Relaxed structures: NbMoSe2Te2

In NbMoSe2Te2, one Nb atom in 4 was replaced by V, Sb or Ta. All runs used one cell of 24 atoms, in which the atoms and the lattice relaxed.

NbMoSe2Te2 (P-6m2), relaxed in r2SCAN+rVV10:
{"group": "P-6m2", "cell": {"a": 3.511, "c": 13.363}, "sites": [["Mo", "1a", 0, 0, 0], ["Nb", "1b", 0, 0, 0.5], ["Se", "2h", "1/3", "2/3", 0.3769], ["Te", "2i", "2/3", "1/3", 0.1349]]}

NbMoSe2Te2 (P-6m2), relaxed in rVV10:
{"group": "P-6m2", "cell": {"a": 3.57, "c": 13.258}, "sites": [["Mo", "1a", 0, 0, 0], ["Nb", "1b", 0, 0, 0.5], ["Se", "2h", "1/3", "2/3", 0.3743], ["Te", "2i", "2/3", "1/3", 0.138]]}

Sb substituting for Nb in NbMoSe2Te2 (P-6m2), 1 in 4, relaxed in r2SCAN+rVV10:
{"group": "P-6m2", "cell": {"a": 7.153, "c": 13.333}, "sites": [["Mo", "1a", 0, 0, 0], ["Mo", "3j", 0.5003, 0.0006, 0], ["Nb", "3k", 0.0165, 0.5082, 0.5], ["Sb", "1b", 0, 0, 0.5], ["Se", "2i", "2/3", "1/3", 0.3816], ["Se", "6n", 0.1768, 0.3536, 0.3726], ["Te", "2h", "1/3", "2/3", 0.1329], ["Te", "6n", 0.3335, 0.1668, 0.1335]]}

Sb substituting for Nb in NbMoSe2Te2 (P-6m2), 1 in 4, relaxed in rVV10:
{"group": "P-6m2", "cell": {"a": 7.284, "c": 13.206}, "sites": [["Mo", "1a", 0, 0, 0], ["Mo", "3j", 0.5004, 0.0007, 0], ["Nb", "3k", 0.0169, 0.5085, 0.5], ["Sb", "1b", 0, 0, 0.5], ["Se", "2i", "2/3", "1/3", 0.3793], ["Se", "6n", 0.1777, 0.3554, 0.3693], ["Te", "2h", "1/3", "2/3", 0.1358], ["Te", "6n", 0.3337, 0.1668, 0.1366]]}

Ta substituting for Nb in NbMoSe2Te2 (P-6m2), 1 in 4, relaxed in r2SCAN+rVV10:
{"group": "P-6m2", "cell": {"a": 7.018, "c": 13.405}, "sites": [["Mo", "1a", 0, 0, 0], ["Mo", "3j", 0.0005, 0.5003, 0], ["Nb", "3k", 0.5079, 0.0158, 0.5], ["Se", "2i", "2/3", "1/3", 0.372], ["Se", "6n", 0.1669, 0.3338, 0.3792], ["Ta", "1b", 0, 0, 0.5], ["Te", "2h", "1/3", "2/3", 0.1349], ["Te", "6n", 0.3332, 0.1666, 0.1345]]}

Ta substituting for Nb in NbMoSe2Te2 (P-6m2), 1 in 4, relaxed in rVV10:
{"group": "P-6m2", "cell": {"a": 7.135, "c": 13.309}, "sites": [["Mo", "1a", 0, 0, 0], ["Mo", "3j", 0.0005, 0.5003, 0], ["Nb", "3k", 0.5072, 0.0143, 0.5], ["Se", "2i", "2/3", "1/3", 0.3697], ["Se", "6n", 0.167, 0.334, 0.3764], ["Ta", "1b", 0, 0, 0.5], ["Te", "2h", "1/3", "2/3", 0.1378], ["Te", "6n", 0.3331, 0.1666, 0.1374]]}
